Relaxed structures: Nb2CP

In Nb2CP, every P atom was replaced by Ga or As. Each began in the structure of Nb2CP, and the atoms and the lattice relaxed within its symmetry.

Nb2CP (P63/mmc), relaxed in BLYP (Quantum ESPRESSO):
{"group": "P6_3/mmc", "cell": {"a": 3.361, "c": 11.694}, "sites": [["C", "2a", 0, 0, 0], ["Nb", "4f", "1/3", "2/3", 0.0989], ["P", "2d", "1/3", "2/3", 0.75]]}

Nb2CGa (P63/mmc), relaxed in BLYP (Quantum ESPRESSO):
{"group": "P6_3/mmc", "cell": {"a": 3.207, "c": 13.643}, "sites": [["C", "2a", 0, 0, 0], ["Ga", "2d", "1/3", "2/3", 0.75], ["Nb", "4f", "1/3", "2/3", 0.0891]]}

Nb2CAs (P63/mmc), relaxed in BLYP (Quantum ESPRESSO):
{"group": "P6_3/mmc", "cell": {"a": 3.4, "c": 12.078}, "sites": [["As", "2d", "1/3", "2/3", 0.75], ["C", "2a", 0, 0, 0], ["Nb", "4f", "1/3", "2/3", 0.0934]]}

Nb2CGa (P63/mmc), held on the lattice of Nb2CP, relaxed in PBEsol (our DFT code):
{"group": "P6_3/mmc", "cell": {"a": 3.266, "c": 11.542}, "sites": [["C", "2a", 0, 0, 0], ["Ga", "2d", "1/3", "2/3", 0.75], ["Nb", "4f", "1/3", "2/3", 0.0939]]}

Nb2CGa (P63/mmc), held on the lattice of Nb2CP, relaxed in BLYP (Quantum ESPRESSO):
{"group": "P6_3/mmc", "cell": {"a": 3.36, "c": 11.697}, "sites": [["C", "2a", 0, 0, 0], ["Ga", "2d", "1/3", "2/3", 0.75], ["Nb", "4f", "1/3", "2/3", 0.0931]]}

Nb2CGa (P63/mmc), held on the lattice of Nb2CP, relaxed in r2SCAN (our DFT code):
{"group": "P6_3/mmc", "cell": {"a": 3.306, "c": 11.546}, "sites": [["C", "2a", 0, 0, 0], ["Ga", "2d", "1/3", "2/3", 0.75], ["Nb", "4f", "1/3", "2/3", 0.0938]]}
